Relaxed structures: PbF4

In a sheet of PbF4, every Pb atom was replaced by Si or Ge. Each began in the structure of PbF4, and the atoms and the in-plane lattice relaxed within its symmetry.

A sheet of PbF4, unstable to distortion according to a learned potential, relaxed in PBE (GPAW):
5
Lattice="4.3697 0 0 0 4.3697 0 0 0 16.9815" pbc="T T F"
F 0 0 6.516
Pb 0 0 8.491
F 2.185 0 8.491
F 0 2.185 8.491
F 0 0 10.465

A sheet of PbF4, unstable to distortion according to a learned potential, relaxed in LDA (Quantum ESPRESSO):
5
Lattice="4.2765 0 0 0 4.2765 0 0 0 16.9815" pbc="T T F"
F 0 0 6.548
Pb 0 0 8.491
F 2.138 0 8.491
F 0 2.138 8.491
F 0 0 10.433

A sheet of PbF4, unstable to distortion according to a learned potential, relaxed in r2SCAN+SOC (our DFT code):
5
Lattice="4.3242 0 0 0 4.3242 0 0 0 16.9815" pbc="T T F"
F 0 0 6.541
Pb 0 0 8.491
F 2.162 0 8.491
F 0 2.162 8.491
F 0 0 10.44

A sheet of SiF4, unstable to distortion according to a learned potential, relaxed in PBE (GPAW):
5
Lattice="3.6187 0 0 0 3.6187 0 0 0 16.2581" pbc="T T F"
F 0 0 6.52
Si 0 0 8.129
F 1.809 0 8.129
F 0 1.809 8.129
F 0 0 9.738

A sheet of SiF4, unstable to distortion according to a learned potential, relaxed in LDA (Quantum ESPRESSO):
5
Lattice="3.521 0 0 0 3.521 0 0 0 16.2581" pbc="T T F"
F 0 0 6.548
Si 0 0 8.129
F 1.761 0 8.129
F 0 1.761 8.129
F 0 0 9.71

A sheet of SiF4, unstable to distortion according to a learned potential, relaxed in r2SCAN+SOC (our DFT code):
5
Lattice="3.5462 0 0 0 3.5462 0 0 0 16.2581" pbc="T T F"
F 0 0 6.549
Si 0 0 8.129
F 1.773 0 8.129
F 0 1.773 8.129
F 0 0 9.709

A sheet of GeF4, unstable to distortion according to a learned potential, relaxed in PBE (GPAW):
5
Lattice="3.8326 0 0 0 3.8326 0 0 0 16.501" pbc="T T F"
F 0 0 6.521
Ge 0 0 8.251
F 1.916 0 8.251
F 0 1.916 8.251
F 0 0 9.98

A sheet of GeF4, unstable to distortion according to a learned potential, relaxed in LDA (Quantum ESPRESSO):
5
Lattice="3.748 0 0 0 3.748 0 0 0 16.501" pbc="T T F"
F 0 0 6.56
Ge 0 0 8.251
F 1.874 0 8.251
F 0 1.874 8.251
F 0 0 9.941

A sheet of GeF4, unstable to distortion according to a learned potential, relaxed in r2SCAN+SOC (our DFT code):
5
Lattice="3.7685 0 0 0 3.7685 0 0 0 16.501" pbc="T T F"
F 0 0 6.559
Ge 0 0 8.251
F 1.884 0 8.251
F 0 1.884 8.251
F 0 0 9.942
